Relaxed structures: Pb2TiHfO6

Hydrostatic pressure was applied to Pb2TiHfO6. The atoms and the lattice relaxed at each pressure.

Pb2TiHfO6 (Amm2), at 1.5 GPa, relaxed in PBEsol (VASP):
{"group": "Amm2", "cell": {"a": 4.009, "b": 7.968, "c": 8.188}, "sites": [["Hf", "2b", 0.5, 0, 0.4753], ["O", "2a", 0, 0, 0.5069], ["O", "2a", 0, 0, 0.9974], ["O", "2b", 0.5, 0, 0.2333], ["O", "2b", 0.5, 0, 0.7449], ["O", "4e", 0.5, 0.2419, 0.0001], ["Pb", "4d", 0, 0.2338, 0.1939], ["Ti", "2b", 0.5, 0, 0.9641]]}

Pb2TiHfO6 (Amm2), at 3 GPa, relaxed in PBEsol (VASP):
{"group": "Amm2", "cell": {"a": 3.999, "b": 7.949, "c": 8.141}, "sites": [["Hf", "2b", 0.5, 0, 0.4752], ["O", "2a", 0, 0, 0.5065], ["O", "2a", 0, 0, 0.9969], ["O", "2b", 0.5, 0, 0.2319], ["O", "2b", 0.5, 0, 0.7442], ["O", "4e", 0.5, 0.2421, 0.9996], ["Pb", "4d", 0, 0.2349, 0.1954], ["Ti", "2b", 0.5, 0, 0.9651]]}

Pb2TiHfO6 (Amm2), at 6 GPa, relaxed in PBEsol (VASP):
{"group": "Amm2", "cell": {"a": 3.979, "b": 7.911, "c": 8.069}, "sites": [["Hf", "2b", 0.5, 0, 0.4746], ["O", "2a", 0, 0, 0.5065], ["O", "2a", 0, 0, 0.9958], ["O", "2b", 0.5, 0, 0.2298], ["O", "2b", 0.5, 0, 0.743], ["O", "4e", 0.5, 0.2423, 0.9987], ["Pb", "4d", 0, 0.2371, 0.1982], ["Ti", "2b", 0.5, 0, 0.9664]]}
